Monoclinic InGa3Al2As2N4 from first principles

InGa3Al2As2N4 was built from InGa3Al2N6 (Cm; itself made from GaN by substitution) by replacing 33.3% of the N by As in an ordered pattern.

We optimised the atoms and lattice with plane-wave PBE in VASP, keeping the symmetry. For comparison we relaxed it with the machine-learned potential SevenNet-0.

Computing times, on virtual CPUs of a shared server
Method | k-points | One run
PBE (VASP) | 9×6×9 | 2.8 min on 8 CPUs
SevenNet-0 | n/a | under 1 s on 1 CPU
One run is the wall time to compute the 12-atom cell from scratch, at fixed geometry with those k-points, plus any analysis of its bands, orbitals and charges, which differs between methods.

The density of states is a broadened average over interpolated bands, and can be 20% or more from the value at the Fermi level itself.

The crystal is monoclinic (Cm). Its primitive cell in POSCAR format:
InGa3Al2As2N4
1.0
0.6435 -3.3597 0
0.14 0.0268 5.8567
-8.6896 -3.4059 -0.2205
N As Al Ga In
4 2 2 3 1
Direct
0.4457 0.8814 0.1086
0.8851 0.3836 0.2299
0.2286 0.4093 0.5428
0.1016 0.8398 0.7968
0.7871 0.8661 0.4258
0.5583 0.3533 0.8834
0.7805 0.4496 0.4389
0.1297 0.5277 0.7406
0.4306 0.5261 0.1389
0.9049 0.0353 0.1902
0.5506 0.9313 0.8988
0.1973 0.0466 0.6054

At 0 K, SevenNet-0 finds no imaginary vibration in a supercell of 24 atoms. Its PBE energy of mixing from InGa3Al2N6 and InGa3Al2As6 in the Cm structure is +238 meV/atom.

Property | Method and value
Formation energy (eV/atom) | PBE gives −0.312, SevenNet-0 gives −0.306
Volume per atom (Å³) | PBE gives 15.31, SevenNet-0 gives 15.33
Bulk modulus (GPa) | SevenNet-0 gives 80
Density of states within 0.4 eV of E_F (states/eV per atom) | PBE gives 0.13

It has no band gap in PBE. Local-orbital WC in the program SIESTA disagrees on the formation energy, giving −0.503 eV/atom.